Relaxed structures: NbTi3Si4

One point defect at a time was put into NbTi3Si4: Si vacancy (next to 4 Si and 8 Ti); Ti vacancy (next to 8 Si and 4 Ti); Nb-on-Ti antisite (next to 8 Si and 4 Ti). The perfect cell has 32 atoms. Its lattice was held, and the atoms relaxed.

A neutral Si vacancy (next to 4 Si and 8 Ti) in NbTi3Si4 (Pmmm), 32-atom cell, relaxed in r2SCAN:
{"group": "Fmmm", "cell": {"a": 7.59, "b": 14.321, "c": 17.374}, "sites": [["Nb", "16k", 0.25, 0.1242, 0.25], ["Si", "4a", 0, 0, 0], ["Si", "8c", 0, 0.25, 0.25], ["Si", "8h", 0, 0.2412, 0], ["Si", "8i", 0, 0, 0.2679], ["Si", "16m", 0, 0.1248, 0.3761], ["Si", "16m", 0, 0.1256, 0.1144], ["Ti", "16j", 0.25, 0.25, 0.1226], ["Ti", "16n", 0.2468, 0, 0.1219], ["Ti", "16o", 0.2296, 0.1257, 0.5]]}

A neutral Si vacancy (next to 4 Si and 8 Ti) in NbTi3Si4 (Pmmm), 32-atom cell, relaxed in PBEsol:
{"group": "Fmmm", "cell": {"a": 7.574, "b": 14.213, "c": 17.221}, "sites": [["Nb", "16k", 0.25, 0.1246, 0.25], ["Si", "4a", 0, 0, 0], ["Si", "8c", 0, 0.25, 0.25], ["Si", "8h", 0, 0.242, 0], ["Si", "8i", 0, 0, 0.2623], ["Si", "16m", 0, 0.1249, 0.1176], ["Si", "16m", 0, 0.1252, 0.3764], ["Ti", "16j", 0.25, 0.25, 0.1223], ["Ti", "16n", 0.2498, 0, 0.1218], ["Ti", "16o", 0.2319, 0.1251, 0.5]]}

A neutral Ti vacancy (next to 8 Si and 4 Ti) in NbTi3Si4 (Pmmm), 32-atom cell, relaxed in r2SCAN:
{"group": "Fmmm", "cell": {"a": 7.59, "b": 14.321, "c": 17.374}, "sites": [["Nb", "8c", 0, 0.25, 0.25], ["Nb", "8i", 0, 0, 0.2485], ["Si", "16j", 0.25, 0.25, 0.1203], ["Si", "16k", 0.25, 0.1254, 0.25], ["Si", "16n", 0.2482, 0, 0.3793], ["Si", "16o", 0.2468, 0.1223, 0], ["Ti", "4b", 0, 0, 0.5], ["Ti", "8h", 0, 0.2496, 0.5], ["Ti", "16m", 0, 0.1239, 0.1175], ["Ti", "16m", 0, 0.1251, 0.3784]]}

A neutral Ti vacancy (next to 8 Si and 4 Ti) in NbTi3Si4 (Pmmm), 32-atom cell, relaxed in PBEsol:
{"group": "Fmmm", "cell": {"a": 7.574, "b": 14.213, "c": 17.221}, "sites": [["Nb", "8c", 0, 0.25, 0.25], ["Nb", "8i", 0, 0, 0.2481], ["Si", "16j", 0.25, 0.25, 0.121], ["Si", "16k", 0.25, 0.1253, 0.25], ["Si", "16n", 0.2483, 0, 0.3783], ["Si", "16o", 0.2458, 0.1216, 0], ["Ti", "4b", 0, 0, 0.5], ["Ti", "8h", 0, 0.2486, 0.5], ["Ti", "16m", 0, 0.1238, 0.1167], ["Ti", "16m", 0, 0.1249, 0.3786]]}

A neutral Nb-on-Ti antisite (next to 8 Si and 4 Ti) in NbTi3Si4 (Pmmm), 32-atom cell, relaxed in r2SCAN:
{"group": "Fmmm", "cell": {"a": 7.59, "b": 14.321, "c": 17.374}, "sites": [["Nb", "4a", 0, 0, 0], ["Nb", "8c", 0, 0.25, 0.25], ["Nb", "8i", 0, 0, 0.2501], ["Si", "16j", 0.25, 0.25, 0.1205], ["Si", "16k", 0.25, 0.125, 0.25], ["Si", "16n", 0.2484, 0, 0.3768], ["Si", "16o", 0.2469, 0.1262, 0.5], ["Ti", "4b", 0, 0, 0.5], ["Ti", "8h", 0, 0.2489, 0], ["Ti", "16m", 0, 0.125, 0.1242], ["Ti", "16m", 0, 0.1256, 0.3762]]}

A neutral Nb-on-Ti antisite (next to 8 Si and 4 Ti) in NbTi3Si4 (Pmmm), 32-atom cell, relaxed in PBEsol:
{"group": "Fmmm", "cell": {"a": 7.574, "b": 14.213, "c": 17.221}, "sites": [["Nb", "4a", 0, 0, 0], ["Nb", "8c", 0, 0.25, 0.25], ["Nb", "8i", 0, 0, 0.2502], ["Si", "16j", 0.25, 0.25, 0.1209], ["Si", "16k", 0.25, 0.125, 0.25], ["Si", "16n", 0.2484, 0, 0.3767], ["Si", "16o", 0.2467, 0.1261, 0.5], ["Ti", "4b", 0, 0, 0.5], ["Ti", "8h", 0, 0.2487, 0], ["Ti", "16m", 0, 0.1249, 0.1241], ["Ti", "16m", 0, 0.1256, 0.3762]]}
